Tetragonal Au3SbSe4 from first principles

This crystal was modelled from Cu3SbSe4 (I-42m) by replacing Cu by Au.

Our DFT code relaxed the cell in r2SCAN, with our DFT code's soft PAW datasets, plane waves to 500 eV, Gaussian smearing of 0.1 eV. A copy was also relaxed with the hybrid HSE06 (our DFT code) and PBEsol (our DFT code).

Computing times, on virtual CPUs of a shared AMD EPYC server
Method | k-points | One run
r2SCAN (our DFT code) | 9×9×9 | 3.1 min on 1 CPU
PBEsol (our DFT code) | 9×9×9 | 1.8 min on 1 CPU
LAK (VASP) | 9×9×9 | not given
HSE06 (our DFT code) | 7×7×7 | 76 s on 12 CPUs
One run is the wall time to compute the 8-atom cell from scratch, at fixed geometry with those k-points, plus any analysis of its bands, orbitals and charges, which differs between methods.

A machine-learned potential finds that this structure, once disturbed, distorts and gains at least 23 meV per atom. HSE06 tends to make a metal's bands too wide and its moments too large, so a GGA is often nearer to measurement. The density of states is a broadened average over interpolated bands, and can be 20% or more from the value at the Fermi level itself.

Property | r2SCAN | HSE06 | PBEsol
Formation energy (eV/atom) | 0.033 | 0.010 | 0.062
Volume per atom (Å³) | 26.98 | 26.99 | 26.37
Bulk modulus (GPa) | n/a | n/a | 67
Density of states within 0.4 eV of E_F (states/eV per atom) | 0.41 | 0.13 | 0.46
Shear modulus (GPa) | n/a | n/a | 11
Debye temperature from elasticity (K) | n/a | n/a | 133

It has no band gap in r2SCAN, and the states at the Fermi level are mainly Se p and Au d. It has none in HSE06 either. VdW-DF2 in the program VASP disagrees on the volume per atom, giving 31.04 Å³.

At 0 K, r2SCAN finds a vibration that is very soft or unstable, though PBEsol finds no imaginary vibration at the zone centre. In r2SCAN it is unstable against its elements.

data_Au3SbSe4
_symmetry_space_group_name_H-M 'I-42m'
_symmetry_Int_Tables_number 121
_cell_length_a 6.011
_cell_length_b 6.011
_cell_length_c 11.95
_cell_angle_alpha 90
_cell_angle_beta 90
_cell_angle_gamma 90
loop_
_atom_site_label
_atom_site_fract_x
_atom_site_fract_y
_atom_site_fract_z
Au1 0 0 0
Au2 0 0.5 0.25
Se1 0.2538 0.2538 0.3725
Sb1 0 0 0.5